Na2HgSiS3Te (Cm)

This crystal was modelled from Ag2HgSiS3Te (Cm) by replacing Ag by Na.

We optimised the atoms and lattice with plane-wave HSE06 in our DFT code, keeping the symmetry. For comparison we relaxed it with r2SCAN (our DFT code) and the machine-learned potential MACE-MPA-0.

Computing times, on virtual CPUs of a shared AMD EPYC server
Method | k-points | One run
HSE06 (our DFT code) | 5×5×4 | 1.8 min on 2 CPUs
r2SCAN (our DFT code) | 5×5×4 | 76 s on 1 CPU
r2SCAN+D3(BJ)-ATM (our DFT code) | 5×5×4 | 44 s on 1 CPU
DD-RSH-CAM (VASP) | 3×3×2 | not given
MACE-MPA-0 | n/a | under 1 s on 1 CPU
One run is the wall time to compute the 8-atom cell from scratch, at fixed geometry with those k-points, plus any analysis of its bands, orbitals and charges, which differs between methods. One run of DD-RSH-CAM (VASP) leaves out the run for its permittivity.

The cell's proportions changed by 28% as it relaxed. Spin-orbit coupling is left out of the properties listed below, though the crystal holds Hg and Te. The formation energy's elemental references include the S8 molecule.

data_Na2HgSiS3Te
_symmetry_space_group_name_H-M 'Cm'
_symmetry_Int_Tables_number 8
_cell_length_a 8.083
_cell_length_b 7.89
_cell_length_c 7.035
_cell_angle_alpha 90
_cell_angle_beta 113.53
_cell_angle_gamma 90
loop_
_atom_site_label
_atom_site_fract_x
_atom_site_fract_y
_atom_site_fract_z
Si1 0.055 0 0.536
S1 0.1809 0 0.3242
S2 0.1065 0.2163 0.7305
Na1 0.4533 0.2747 0.0206
Te1 0.7323 0 0.2678
Hg1 0.5281 0 0.5091

Property | Method and value
Band gap (eV) | HSE06 gives 1.69, r2SCAN gives 1.12
Formation energy (eV/atom) | HSE06 gives −0.768, r2SCAN gives −0.811, MACE-MPA-0 gives −0.665
Volume per atom (Å³) | HSE06 gives 25.71, r2SCAN gives 25.51, MACE-MPA-0 gives 26.88
Bulk modulus (GPa) | MACE-MPA-0 gives 15

In HSE06 the gap is indirect. The hybrid DD-RSH-CAM in the program VASP disagrees on the band gap, giving 2.17 eV. Local-orbital rev-vdW-DF2 in the program CP2K has no result, as it failed a test of convergence. mBEEF in the program VASP has no result, as its relaxation didn't settle in 14 steps.

At 0 K, HSE06 finds no imaginary vibration at the zone centre, though MACE-MPA-0 finds a vibration that is very soft or unstable.